Relaxed structures: NaCrSe2

A uniaxial stress strained NaCrSe2 along [1-100]. Positive strain is tensile. The atoms and the rest of the lattice relaxed, so that the only stress is the imposed one.

NaCrSe2 (R-3m), -1.5% uniaxial strain along [1-100], spin-polarized, relaxed in PBEsol (GPAW):
{"group": "C2/m", "cell": {"a": 6.341, "b": 3.73, "c": 7.109, "beta": 107.74}, "sites": [["Cr", "2a", 0, 0, 0], ["Na", "2d", 0, 0.5, 0.5], ["Se", "4i", 0.2331, 0.5, 0.1991]]}

NaCrSe2 (R-3m), -0.75% uniaxial strain along [1-100], spin-polarized, relaxed in PBEsol (GPAW):
{"group": "C2/m", "cell": {"a": 6.39, "b": 3.724, "c": 7.09, "beta": 107.69}, "sites": [["Cr", "2a", 0, 0, 0], ["Na", "2d", 0, 0.5, 0.5], ["Se", "4i", 0.233, 0.5, 0.199]]}

NaCrSe2 (R-3m), +0.75% uniaxial strain along [1-100], spin-polarized, relaxed in PBEsol (GPAW):
{"group": "C2/m", "cell": {"a": 6.486, "b": 3.711, "c": 7.054, "beta": 107.65}, "sites": [["Cr", "2a", 0, 0, 0], ["Na", "2d", 0, 0.5, 0.5], ["Se", "4i", 0.2328, 0.5, 0.1986]]}

NaCrSe2 (R-3m), +1.5% uniaxial strain along [1-100], spin-polarized, relaxed in PBEsol (GPAW):
{"group": "C2/m", "cell": {"a": 6.535, "b": 3.705, "c": 7.037, "beta": 107.64}, "sites": [["Cr", "2a", 0, 0, 0], ["Na", "2d", 0, 0.5, 0.5], ["Se", "4i", 0.2327, 0.5, 0.1985]]}

NaCrSe2 (R-3m), +1.5% uniaxial strain along [1-100], other dimensions held, spin-polarized, relaxed in PBEsol (GPAW):
{"group": "C2/m", "cell": {"a": 6.535, "b": 3.717, "c": 7.081, "beta": 107.91}, "sites": [["Cr", "2a", 0, 0, 0], ["Na", "2d", 0, 0.5, 0.5], ["Se", "4i", 0.2333, 0.5, 0.1976]]}
